Relaxed structures: LiSbSe2

In LiSbSe2, every Se atom was replaced by S or Te. Each began in the structure of LiSbSe2, and the atoms and the lattice relaxed within its symmetry.

LiSbS2 (R-3m), held on the lattice of LiSbSe2, relaxed in PBEsol (Quantum ESPRESSO):
{"group": "R-3m", "cell": {"a": 4.005, "c": 19.311}, "sites": [["Li", "3a", 0, 0, 0], ["S", "6c", 0, 0, 0.2481], ["Sb", "3b", 0, 0, 0.5]]}
